Relaxed structures: C6Cl2N2S4

Hydrostatic pressure was applied to C6Cl2N2S4. The atoms and the lattice relaxed at each pressure.

C6Cl2N2S4 (P21/c), relaxed in r2SCAN+D3(BJ):
{"group": "P2_1/c", "cell": {"a": 3.823, "b": 7.92, "c": 15.475, "beta": 95.95}, "sites": [["C", "4e", 0.0584, 0.5365, 0.0909], ["C", "4e", 0.107, 0.6194, 0.9417], ["C", "4e", 0.1624, 0.6542, 0.0286], ["Cl", "4e", 0.3577, 0.6596, 0.5636], ["N", "4e", 0.1042, 0.5623, 0.1751], ["S", "4e", 0.025, 0.5863, 0.7629], ["S", "4e", 0.2306, 0.7477, 0.3614]]}

C6Cl2N2S4 (P21/c), relaxed in rVV10:
{"group": "P2_1/c", "cell": {"a": 3.811, "b": 7.856, "c": 15.542, "beta": 97.08}, "sites": [["C", "4e", 0.0551, 0.537, 0.0914], ["C", "4e", 0.108, 0.6218, 0.9423], ["C", "4e", 0.1598, 0.6568, 0.0296], ["Cl", "4e", 0.3548, 0.653, 0.5661], ["N", "4e", 0.0982, 0.5641, 0.1761], ["S", "4e", 0.0307, 0.5876, 0.7618], ["S", "4e", 0.2356, 0.7416, 0.363]]}

C6Cl2N2S4 (P21/c), relaxed in r2SCAN+D3(BJ)-ATM:
{"group": "P2_1/c", "cell": {"a": 3.845, "b": 7.955, "c": 15.487, "beta": 95.67}, "sites": [["C", "4e", 0.0584, 0.5364, 0.0908], ["C", "4e", 0.1069, 0.6185, 0.9416], ["C", "4e", 0.1623, 0.6533, 0.0283], ["Cl", "4e", 0.3577, 0.6615, 0.5629], ["N", "4e", 0.104, 0.5622, 0.1748], ["S", "4e", 0.0253, 0.5853, 0.763], ["S", "4e", 0.23, 0.7493, 0.3612]]}

C6Cl2N2S4 (P21/c), at 2 GPa, relaxed in r2SCAN+D3(BJ):
{"group": "P2_1/c", "cell": {"a": 3.622, "b": 7.644, "c": 15.325, "beta": 98.13}, "sites": [["C", "4e", 0.0583, 0.5373, 0.0922], ["C", "4e", 0.1079, 0.6253, 0.9425], ["C", "4e", 0.1618, 0.6612, 0.0307], ["Cl", "4e", 0.3572, 0.6448, 0.5684], ["N", "4e", 0.1053, 0.5634, 0.1776], ["S", "4e", 0.0223, 0.5933, 0.7613], ["S", "4e", 0.2354, 0.7359, 0.363]]}

C6Cl2N2S4 (P21/c), at 2 GPa, relaxed in rVV10:
{"group": "P2_1/c", "cell": {"a": 3.629, "b": 7.644, "c": 15.407, "beta": 98.79}, "sites": [["C", "4e", 0.0553, 0.5378, 0.0924], ["C", "4e", 0.1081, 0.6265, 0.9427], ["C", "4e", 0.1592, 0.6624, 0.0311], ["Cl", "4e", 0.3538, 0.6411, 0.5696], ["N", "4e", 0.0993, 0.5653, 0.1781], ["S", "4e", 0.0284, 0.593, 0.7603], ["S", "4e", 0.2383, 0.7322, 0.364]]}

C6Cl2N2S4 (P21/c), at 2 GPa, relaxed in r2SCAN+D3(BJ)-ATM:
{"group": "P2_1/c", "cell": {"a": 3.635, "b": 7.662, "c": 15.331, "beta": 97.92}, "sites": [["C", "4e", 0.059, 0.5369, 0.0922], ["C", "4e", 0.1076, 0.6251, 0.9425], ["C", "4e", 0.1624, 0.6605, 0.0306], ["Cl", "4e", 0.3583, 0.6462, 0.5682], ["N", "4e", 0.1064, 0.5626, 0.1775], ["S", "4e", 0.0214, 0.5936, 0.7614], ["S", "4e", 0.2347, 0.7363, 0.363]]}

C6Cl2N2S4 (P21/c), at 4 GPa, relaxed in r2SCAN+D3(BJ):
{"group": "P2_1/c", "cell": {"a": 3.51, "b": 7.513, "c": 15.204, "beta": 98.93}, "sites": [["C", "4e", 0.0581, 0.5384, 0.0929], ["C", "4e", 0.1088, 0.6277, 0.9423], ["C", "4e", 0.1619, 0.6647, 0.0312], ["Cl", "4e", 0.3573, 0.6376, 0.5699], ["N", "4e", 0.1058, 0.5653, 0.1791], ["S", "4e", 0.0216, 0.5948, 0.7597], ["S", "4e", 0.239, 0.7316, 0.3627]]}

C6Cl2N2S4 (P21/c), at 4 GPa, relaxed in rVV10:
{"group": "P2_1/c", "cell": {"a": 3.523, "b": 7.529, "c": 15.298, "beta": 99.55}, "sites": [["C", "4e", 0.0548, 0.539, 0.093], ["C", "4e", 0.1088, 0.6284, 0.9425], ["C", "4e", 0.159, 0.6655, 0.0315], ["Cl", "4e", 0.3532, 0.6345, 0.5707], ["N", "4e", 0.099, 0.5675, 0.1793], ["S", "4e", 0.0285, 0.5937, 0.7589], ["S", "4e", 0.2413, 0.7288, 0.3636]]}

C6Cl2N2S4 (P21/c), at 4 GPa, relaxed in r2SCAN+D3(BJ)-ATM:
{"group": "P2_1/c", "cell": {"a": 3.52, "b": 7.526, "c": 15.211, "beta": 98.79}, "sites": [["C", "4e", 0.0586, 0.5381, 0.0928], ["C", "4e", 0.1086, 0.6275, 0.9423], ["C", "4e", 0.1623, 0.6641, 0.0312], ["Cl", "4e", 0.3581, 0.6386, 0.5698], ["N", "4e", 0.1065, 0.5648, 0.179], ["S", "4e", 0.021, 0.595, 0.7598], ["S", "4e", 0.2386, 0.7319, 0.3627]]}

C6Cl2N2S4 (P21/c), at 6 GPa, relaxed in r2SCAN+D3(BJ):
{"group": "P2_1/c", "cell": {"a": 3.431, "b": 7.417, "c": 15.111, "beta": 99.42}, "sites": [["C", "4e", 0.0573, 0.5395, 0.0933], ["C", "4e", 0.11, 0.6292, 0.942], ["C", "4e", 0.1617, 0.6673, 0.0314], ["Cl", "4e", 0.3568, 0.6324, 0.5708], ["N", "4e", 0.1055, 0.5675, 0.18], ["S", "4e", 0.0219, 0.5948, 0.7584], ["S", "4e", 0.2426, 0.7292, 0.362]]}

C6Cl2N2S4 (P21/c), at 6 GPa, relaxed in rVV10:
{"group": "P2_1/c", "cell": {"a": 3.446, "b": 7.445, "c": 15.21, "beta": 100.19}, "sites": [["C", "4e", 0.0528, 0.5407, 0.0933], ["C", "4e", 0.1103, 0.6294, 0.9423], ["C", "4e", 0.1582, 0.6681, 0.0316], ["Cl", "4e", 0.3516, 0.6294, 0.5714], ["N", "4e", 0.0959, 0.5708, 0.1801], ["S", "4e", 0.0314, 0.5921, 0.7577], ["S", "4e", 0.2449, 0.7274, 0.3629]]}

C6Cl2N2S4 (P21/c), at 6 GPa, relaxed in r2SCAN+D3(BJ)-ATM:
{"group": "P2_1/c", "cell": {"a": 3.44, "b": 7.429, "c": 15.119, "beta": 99.38}, "sites": [["C", "4e", 0.0576, 0.5394, 0.0933], ["C", "4e", 0.1098, 0.629, 0.9421], ["C", "4e", 0.1618, 0.6668, 0.0314], ["Cl", "4e", 0.3572, 0.6332, 0.5707], ["N", "4e", 0.1055, 0.5673, 0.1799], ["S", "4e", 0.0219, 0.5947, 0.7585], ["S", "4e", 0.2422, 0.7296, 0.3621]]}

C6Cl2N2S4 (P21/c), at 8 GPa, relaxed in r2SCAN+D3(BJ):
{"group": "P2_1/c", "cell": {"a": 3.369, "b": 7.341, "c": 15.041, "beta": 99.98}, "sites": [["C", "4e", 0.0556, 0.5411, 0.0935], ["C", "4e", 0.1114, 0.6301, 0.9418], ["C", "4e", 0.161, 0.6696, 0.0315], ["Cl", "4e", 0.3552, 0.6279, 0.5714], ["N", "4e", 0.1025, 0.5707, 0.1805], ["S", "4e", 0.0247, 0.5929, 0.7574], ["S", "4e", 0.2457, 0.7282, 0.3614]]}

C6Cl2N2S4 (P21/c), at 8 GPa, relaxed in rVV10:
{"group": "P2_1/c", "cell": {"a": 3.386, "b": 7.376, "c": 15.138, "beta": 100.65}, "sites": [["C", "4e", 0.0513, 0.5419, 0.0935], ["C", "4e", 0.1112, 0.6302, 0.942], ["C", "4e", 0.1574, 0.6701, 0.0316], ["Cl", "4e", 0.3502, 0.6255, 0.5719], ["N", "4e", 0.0937, 0.5733, 0.1806], ["S", "4e", 0.0329, 0.591, 0.7567], ["S", "4e", 0.2474, 0.7264, 0.3623]]}

C6Cl2N2S4 (P21/c), at 8 GPa, relaxed in r2SCAN+D3(BJ)-ATM:
{"group": "P2_1/c", "cell": {"a": 3.377, "b": 7.351, "c": 15.046, "beta": 99.89}, "sites": [["C", "4e", 0.0559, 0.5408, 0.0935], ["C", "4e", 0.1112, 0.6299, 0.9418], ["C", "4e", 0.1611, 0.6692, 0.0314], ["Cl", "4e", 0.3558, 0.6287, 0.5713], ["N", "4e", 0.103, 0.5702, 0.1805], ["S", "4e", 0.0241, 0.5932, 0.7575], ["S", "4e", 0.2456, 0.7285, 0.3615]]}
